Relaxed structures: TiVCr2N4

Hydrostatic pressure was applied to TiVCr2N4. The atoms and the lattice relaxed at each pressure.

TiVCr2N4 (Pmmm), spin-polarized, unstable to distortion according to a learned potential, relaxed in PBEsol (VASP) (doubtful):
{"group": "Pmmm", "cell": {"a": 2.909, "b": 4.107, "c": 5.825}, "sites": [["Cr", "2q", 0, 0, 0.2466], ["N", "1b", 0.5, 0, 0], ["N", "1d", 0.5, 0, 0.5], ["N", "2r", 0, 0.5, 0.2473], ["Ti", "1h", 0.5, 0.5, 0.5], ["V", "1f", 0.5, 0.5, 0]]}

TiVCr2N4 (Pmmm), at 2 GPa, spin-polarized, relaxed in r2SCAN (VASP):
{"group": "Pmmm", "cell": {"a": 2.954, "b": 4.187, "c": 5.913}, "sites": [["Cr", "2q", 0, 0, 0.2503], ["N", "1b", 0.5, 0, 0], ["N", "1d", 0.5, 0, 0.5], ["N", "2r", 0, 0.5, 0.247], ["Ti", "1h", 0.5, 0.5, 0.5], ["V", "1f", 0.5, 0.5, 0]]}

TiVCr2N4 (Pmmm), at 2 GPa, spin-polarized, relaxed in PBEsol (VASP) (doubtful):
{"group": "Pmmm", "cell": {"a": 2.902, "b": 4.098, "c": 5.812}, "sites": [["Cr", "2q", 0, 0, 0.2467], ["N", "1b", 0.5, 0, 0], ["N", "1d", 0.5, 0, 0.5], ["N", "2r", 0, 0.5, 0.2472], ["Ti", "1h", 0.5, 0.5, 0.5], ["V", "1f", 0.5, 0.5, 0]]}

TiVCr2N4 (Pmmm), at 4 GPa, spin-polarized, relaxed in r2SCAN (VASP):
{"group": "Pmmm", "cell": {"a": 2.947, "b": 4.177, "c": 5.899}, "sites": [["Cr", "2q", 0, 0, 0.2504], ["N", "1b", 0.5, 0, 0], ["N", "1d", 0.5, 0, 0.5], ["N", "2r", 0, 0.5, 0.2469], ["Ti", "1h", 0.5, 0.5, 0.5], ["V", "1f", 0.5, 0.5, 0]]}

TiVCr2N4 (Pmmm), at 4 GPa, spin-polarized, relaxed in PBEsol (VASP) (doubtful):
{"group": "Pmmm", "cell": {"a": 2.896, "b": 4.088, "c": 5.8}, "sites": [["Cr", "2q", 0, 0, 0.2469], ["N", "1b", 0.5, 0, 0], ["N", "1d", 0.5, 0, 0.5], ["N", "2r", 0, 0.5, 0.2472], ["Ti", "1h", 0.5, 0.5, 0.5], ["V", "1f", 0.5, 0.5, 0]]}

TiVCr2N4 (Pmmm), at 6 GPa, spin-polarized, relaxed in r2SCAN (VASP):
{"group": "Pmmm", "cell": {"a": 2.94, "b": 4.167, "c": 5.885}, "sites": [["Cr", "2q", 0, 0, 0.2505], ["N", "1b", 0.5, 0, 0], ["N", "1d", 0.5, 0, 0.5], ["N", "2r", 0, 0.5, 0.2467], ["Ti", "1h", 0.5, 0.5, 0.5], ["V", "1f", 0.5, 0.5, 0]]}

TiVCr2N4 (Pmmm), at 6 GPa, spin-polarized, relaxed in PBEsol (VASP):
{"group": "Pmmm", "cell": {"a": 2.89, "b": 4.079, "c": 5.788}, "sites": [["Cr", "2q", 0, 0, 0.247], ["N", "1b", 0.5, 0, 0], ["N", "1d", 0.5, 0, 0.5], ["N", "2r", 0, 0.5, 0.2471], ["Ti", "1h", 0.5, 0.5, 0.5], ["V", "1f", 0.5, 0.5, 0]]}
